Relaxed structures: PtIn2

Films of PtIn2 with (101) faces were cut to different thicknesses. Each has the bulk's composition, and bare surfaces. The in-plane lattice was held at the bulk's, and all atoms relaxed.

PtIn2 (I4/mcm), relaxed in r2SCAN+SOC:
{"group": "I4/mcm", "cell": {"a": 6.641, "c": 5.549}, "sites": [["In", "8h", 0.1605, 0.3395, 0.5], ["Pt", "4a", 0, 0, 0.25]]}

The (101) surface of PtIn2 (I4/mcm), 4.2 Å film, relaxed in r2SCAN:
6
Lattice="5.4583 -0.0031 0 -1.4135 5.2721 0 0 0 15.8776" pbc="T T F"
In -0.134 2.22 6.713
In 1.866 4.825 6.713
Pt -0.907 4.884 6.855
Pt 0.903 3.494 9.023
In 1.543 0.886 9.165
In 3.588 3.55 9.165

The (101) surface of PtIn2 (I4/mcm), 4.2 Å film, relaxed in PBEsol:
6
Lattice="5.4249 0 0 -1.4019 5.2407 0 0 0 15.8776" pbc="T T F"
In -0.136 2.184 6.717
In 1.879 4.807 6.718
Pt -0.873 4.835 6.886
Pt 0.873 3.494 8.991
In 1.538 0.905 9.16
In 3.546 3.522 9.16

The (101) surface of PtIn2 (I4/mcm), 6.4 Å film, relaxed in r2SCAN:
9
Lattice="5.4583 -0.0031 0 -1.4135 5.2721 0 0 0 17.9946" pbc="T T F"
In 0.367 2.373 6.455
In 3.348 0.165 7.052
Pt -0.782 5.019 7.061
In 3.408 2.979 8.432
Pt 0.707 3.652 8.997
In 0.772 0.815 9.563
In 3.527 0.027 10.942
Pt 2.412 2.567 10.934
In -0.441 2.993 11.539

The (101) surface of PtIn2 (I4/mcm), 6.4 Å film, relaxed in PBEsol:
9
Lattice="5.4249 0 0 -1.4019 5.2407 0 0 0 17.9946" pbc="T T F"
In 0.405 2.346 6.483
In 3.348 0.162 7.073
Pt -0.757 4.963 7.059
In 3.392 2.943 8.44
Pt 0.707 3.635 8.997
In 0.747 0.809 9.555
In 3.497 0.048 10.921
Pt 2.368 2.563 10.936
In -0.46 3.009 11.511

The (101) surface of PtIn2 (I4/mcm), 8.5 Å film, relaxed in r2SCAN:
12
Lattice="5.4583 -0.0031 0 -1.4135 5.2721 0 0 0 20.1117" pbc="T T F"
In 0.271 2.328 6.441
In 3.279 0.11 7.044
Pt -0.847 4.936 7.022
In 3.336 2.937 8.496
Pt 0.619 3.647 9.055
In 0.688 0.861 9.441
In 3.543 0.078 10.671
Pt 2.199 2.564 11.056
In -0.519 3.274 11.616
In 0.952 0.829 13.068
Pt 3.665 1.275 13.09
In 2.547 3.883 13.671

The (101) surface of PtIn2 (I4/mcm), 8.5 Å film, relaxed in PBEsol:
12
Lattice="5.4249 0 0 -1.4019 5.2407 0 0 0 20.1117" pbc="T T F"
In 0.331 2.3 6.488
Pt -0.813 4.88 7.039
In 3.29 0.115 7.081
In 3.329 2.898 8.51
Pt 0.625 3.618 9.056
In 0.682 0.846 9.456
In 3.523 0.09 10.656
Pt 2.178 2.558 11.055
In -0.525 3.279 11.602
In 0.915 0.821 13.031
Pt 3.617 1.296 13.073
In 2.473 3.877 13.624

The (101) surface of PtIn2 (I4/mcm), 10.6 Å film, relaxed in r2SCAN:
15
Lattice="5.4583 -0.0031 0 -1.4135 5.2721 0 0 0 22.2287" pbc="T T F"
In 0.259 2.377 6.432
Pt -0.836 4.985 7.047
In 3.293 0.192 7.066
In 3.341 2.992 8.53
Pt 0.67 3.706 9.018
In 0.686 0.919 9.449
In 3.555 0.144 10.732
Pt 2.16 2.623 11.114
In -0.596 3.33 11.497
In 0.894 0.759 12.78
Pt 3.591 1.463 13.211
In 2.211 3.86 13.698
Pt 5.216 0.34 15.182
In -0.481 3.089 15.163
In 2.413 0.723 15.796

The (101) surface of PtIn2 (I4/mcm), 10.6 Å film, relaxed in PBEsol:
15
Lattice="5.4249 0 0 -1.4019 5.2407 0 0 0 22.2287" pbc="T T F"
In 0.309 2.344 6.481
In 3.301 0.183 7.103
Pt -0.804 4.923 7.061
In 3.339 2.95 8.553
Pt 0.676 3.676 9.034
In 0.688 0.9 9.457
In 3.54 0.148 10.725
Pt 2.148 2.609 11.114
In -0.589 3.318 11.504
In 0.874 0.757 12.772
Pt 3.559 1.463 13.195
In 2.17 3.848 13.675
In -0.493 3.096 15.126
Pt 5.146 0.355 15.168
In 2.367 0.764 15.748

The (101) surface of PtIn2 (I4/mcm), 10.6 Å film, relaxed in r2SCAN+SOC:
15
Lattice="5.4539 -0.0011 0 -1.4105 5.2683 0 0 0 22.2287" pbc="T T F"
In 0.254 2.368 6.437
Pt -0.821 4.976 7.049
In 3.3 0.186 7.065
In 3.343 2.991 8.53
Pt 0.675 3.703 9.018
In 0.689 0.918 9.447
In 3.553 0.145 10.734
Pt 2.159 2.622 11.114
In -0.594 3.329 11.495
In 0.892 0.762 12.781
Pt 3.586 1.468 13.21
In 2.209 3.861 13.698
Pt 5.202 0.352 15.18
In -0.49 3.095 15.164
In 2.405 0.716 15.791
